Relaxed structures: WN

Films of WN with (11-20) faces were cut to different thicknesses. Each has the bulk's composition, and bare surfaces. The in-plane lattice was held at the bulk's, and all atoms relaxed.

The (11-20) surface of WN (P-6m2), 4.3 Å film, relaxed in PBEsol (VASP):
6
Lattice="2.8781 0 0 0 4.9315 0 0 0 15.8487" pbc="T T F"
N 0 0.869 6.582
W 1.439 2.357 6.658
W 1.439 0.04 7.924
N 0 3.372 7.924
W 1.439 2.357 9.191
N 0 0.869 9.267
